Relaxed structures: Sc2CrC2

Films of Sc2CrC2 with (001) faces were cut to different thicknesses. Each has the bulk's composition, and bare surfaces. Indices refer to the conventional cell of the ordered crystal (C2/m). The in-plane lattice was held at the bulk's, and all atoms relaxed.

The (001) surface of Sc2CrC2 (C2/m), 5.5 Å film, relaxed in r2SCAN:
10
Lattice="4.6974 0 0 -2.3487 5.1148 0 0 0 17.3526" pbc="T T F"
Sc 0 3.583 6.342
C 2.349 3.296 6.362
Cr 2.349 2.025 7.59
Sc 2.349 4.897 7.992
C 0 5.107 8.013
C 2.349 2.787 9.34
Sc 0 2.997 9.36
Cr 2.349 0.754 9.763
Sc 2.349 4.31 11.01
C 0 4.597 10.991

The (001) surface of Sc2CrC2 (C2/m), 5.5 Å film, relaxed in PBEsol:
10
Lattice="4.6504 0 0 -2.3252 5.0698 0 0 0 17.3526" pbc="T T F"
C 2.325 3.272 6.374
Sc 0 3.557 6.354
Cr 2.325 1.996 7.597
Sc 2.325 4.847 8.013
C 0 5.047 8.016
C 2.325 2.777 9.337
Sc 0 2.976 9.34
Cr 2.325 0.758 9.755
Sc 2.325 4.266 10.999
C 0 4.552 10.978

The (001) surface of Sc2CrC2 (C2/m), 11.0 Å film, relaxed in r2SCAN:
20
Lattice="4.6974 0 0 -2.3487 5.1148 0 0 0 22.8631" pbc="T T F"
C 2.349 3.568 6.549
Sc 0 3.647 6.654
C 2.349 0.561 7.413
Sc 0 0.381 7.486
Cr 2.349 2.373 7.854
Cr 2.349 0.296 9.358
C 2.349 2.06 9.851
Sc 0 2.31 9.942
C 0 4.332 10.836
Sc 2.349 4.275 10.822
C 0 1.225 12.027
Sc 2.349 1.282 12.042
Sc 0 3.247 12.921
C 2.349 3.497 13.012
Cr 0 0.146 13.505
Cr 2.349 3.184 15.01
Sc 2.349 0.061 15.377
C 2.349 4.996 15.45
Sc 0 1.91 16.209
C 2.349 1.989 16.314

The (001) surface of Sc2CrC2 (C2/m), 11.0 Å film, relaxed in PBEsol:
20
Lattice="4.6504 0 0 -2.3252 5.0698 0 0 0 22.8631" pbc="T T F"
C 2.325 3.562 6.587
Sc 0 3.617 6.696
C 2.325 0.574 7.43
Sc 0 0.396 7.535
Cr 2.325 2.375 7.901
Cr 2.325 0.286 9.367
C 2.325 2.05 9.875
Sc 0 2.293 9.955
Sc 2.325 4.238 10.826
C 0 4.293 10.855
C 0 1.214 12.008
Sc 2.325 1.27 12.038
Sc 0 3.215 12.908
C 2.325 3.458 12.988
Cr 0 0.152 13.496
Cr 2.325 3.133 14.962
Sc 2.325 0.042 15.328
C 2.325 4.934 15.433
Sc 0 1.891 16.167
C 2.325 1.946 16.276

The (001) surface of Sc2CrC2 (C2/m), 16.5 Å film, relaxed in r2SCAN:
30
Lattice="4.6974 0 0 -2.3487 5.1148 0 0 0 28.3735" pbc="T T F"
C 2.349 3.562 6.521
Sc 0 3.641 6.629
C 2.349 0.554 7.388
Sc 0 0.377 7.454
Cr 2.349 2.369 7.827
Cr 2.349 0.291 9.329
C 2.349 2.052 9.823
Sc 0 2.301 9.911
C 0 4.321 10.81
Sc 2.349 4.271 10.787
C 0 1.21 12.007
Sc 2.349 1.268 12.018
Sc 0 3.239 12.875
C 2.349 3.486 12.95
Cr 0 0.137 13.496
Cr 2.349 3.083 14.878
C 2.349 4.85 15.423
Sc 0 5.097 15.499
Sc 0 1.953 16.356
C 2.349 2.011 16.367
C 0 4.014 17.564
Sc 2.349 4.065 17.586
Sc 2.349 0.919 18.463
C 0 1.168 18.551
Cr 0 2.929 19.044
Cr 0 0.851 20.546
Sc 2.349 2.843 20.919
C 0 2.667 20.986
Sc 0 4.694 21.744
C 2.349 4.774 21.853

The (001) surface of Sc2CrC2 (C2/m), 16.5 Å film, relaxed in PBEsol:
30
Lattice="4.6504 0 0 -2.3252 5.0698 0 0 0 28.3735" pbc="T T F"
C 2.325 3.567 6.586
Sc 0 3.624 6.699
C 2.325 0.58 7.431
Sc 0 0.406 7.53
Cr 2.325 2.384 7.902
Cr 2.325 0.293 9.366
C 2.325 2.055 9.874
Sc 0 2.296 9.955
Sc 2.325 4.247 10.815
C 0 4.295 10.855
C 0 1.211 12.013
Sc 2.325 1.267 12.042
Sc 0 3.217 12.895
C 2.325 3.46 12.953
Cr 0 0.152 13.511
Cr 2.325 3.04 14.862
C 2.325 4.802 15.421
Sc 0 5.044 15.478
Sc 0 1.925 16.332
C 2.325 1.981 16.361
C 0 3.966 17.519
Sc 2.325 4.015 17.558
Sc 2.325 0.897 18.419
C 0 1.137 18.5
Cr 0 2.899 19.008
Cr 0 0.808 20.471
Sc 2.325 2.786 20.844
C 0 2.612 20.942
Sc 0 4.638 21.674
C 2.325 4.695 21.787

The (001) surface of Sc2CrC2 (C2/m), 22.0 Å film, relaxed in r2SCAN:
40
Lattice="4.6974 0 0 -2.3487 5.1148 0 0 0 33.884" pbc="T T F"
C 2.349 3.558 6.495
Sc 0 3.637 6.604
Sc 0 0.374 7.428
C 2.349 0.551 7.361
Cr 2.349 2.366 7.801
Cr 2.349 0.287 9.303
C 2.349 2.048 9.797
Sc 0 2.297 9.884
C 0 4.316 10.783
Sc 2.349 4.265 10.76
C 0 1.204 11.979
Sc 2.349 1.262 11.991
Sc 0 3.232 12.848
C 2.349 3.48 12.924
Cr 0 0.132 13.469
Cr 2.349 3.078 14.85
C 2.349 4.842 15.394
Sc 0 5.09 15.468
Sc 0 1.95 16.322
C 2.349 2 16.341
C 0 3.999 17.543
Sc 2.349 4.049 17.562
Sc 2.349 0.909 18.416
C 0 1.157 18.49
Cr 0 2.921 19.034
Cr 0 0.752 20.415
C 0 2.519 20.96
Sc 2.349 2.767 21.036
Sc 0 4.737 21.893
C 2.349 4.795 21.905
Sc 0 1.734 23.124
C 2.349 1.683 23.101
Sc 2.349 3.702 24
C 0 3.951 24.087
Cr 2.349 0.597 24.581
Cr 0 3.633 26.083
C 2.349 0.333 26.523
Sc 0 0.51 26.456
Sc 2.349 2.362 27.28
C 0 2.441 27.389

The (001) surface of Sc2CrC2 (C2/m), 22.0 Å film, relaxed in PBEsol:
40
Lattice="4.6504 0 0 -2.3252 5.0698 0 0 0 33.884" pbc="T T F"
C 2.325 3.57 6.587
Sc 0 3.627 6.701
C 2.325 0.583 7.433
Sc 0 0.408 7.532
Cr 2.325 2.388 7.903
Cr 2.325 0.296 9.367
C 2.325 2.058 9.875
Sc 0 2.299 9.955
Sc 2.325 4.25 10.816
C 0 4.299 10.856
C 0 1.214 12.012
Sc 2.325 1.27 12.042
Sc 0 3.219 12.896
C 2.325 3.463 12.954
Cr 0 0.156 13.512
Cr 2.325 3.045 14.862
C 2.325 4.807 15.418
Sc 0 5.049 15.477
Sc 0 1.935 16.323
C 2.325 1.982 16.362
C 0 3.964 17.522
Sc 2.325 4.011 17.561
Sc 2.325 0.897 18.407
C 0 1.139 18.466
Cr 0 2.901 19.022
Cr 0 0.72 20.372
C 0 2.484 20.93
Sc 2.325 2.727 20.988
Sc 0 4.677 21.842
C 2.325 4.732 21.872
C 2.325 1.648 23.028
Sc 0 1.696 23.068
Sc 2.325 3.647 23.929
C 0 3.888 24.009
Cr 2.325 0.58 24.517
Cr 0 3.559 25.981
Sc 0 0.468 26.352
C 2.325 0.293 26.451
Sc 2.325 2.319 27.183
C 0 2.376 27.297
